Relaxed structures: HfTi2N3

In HfTi2N3, every Ti atom was replaced by Cr or Zr. Each began in the structure of HfTi2N3, and the atoms and the lattice relaxed within its symmetry.

HfCr2N3 (I4/mmm), spin-polarized, relaxed in PBE (GPAW):
{"group": "I4/mmm", "cell": {"a": 3.088, "c": 12.805}, "sites": [["Cr", "4e", 0, 0, 0.3293], ["Hf", "2a", 0, 0, 0], ["N", "2b", 0, 0, 0.5], ["N", "4e", 0, 0, 0.1727]]}

HfZr2N3 (I4/mmm), relaxed in PBE (GPAW):
{"group": "I4/mmm", "cell": {"a": 3.232, "c": 13.73}, "sites": [["Hf", "2a", 0, 0, 0], ["N", "2b", 0, 0, 0.5], ["N", "4e", 0, 0, 0.1636], ["Zr", "4e", 0, 0, 0.3311]]}

HfZr2N3 (I4/mmm), held on the lattice of HfTi2N3, relaxed in PBE (GPAW):
{"group": "I4/mmm", "cell": {"a": 3.094, "c": 13.152}, "sites": [["Hf", "2a", 0, 0, 0], ["N", "2b", 0, 0, 0.5], ["N", "4e", 0, 0, 0.1646], ["Zr", "4e", 0, 0, 0.3319]]}
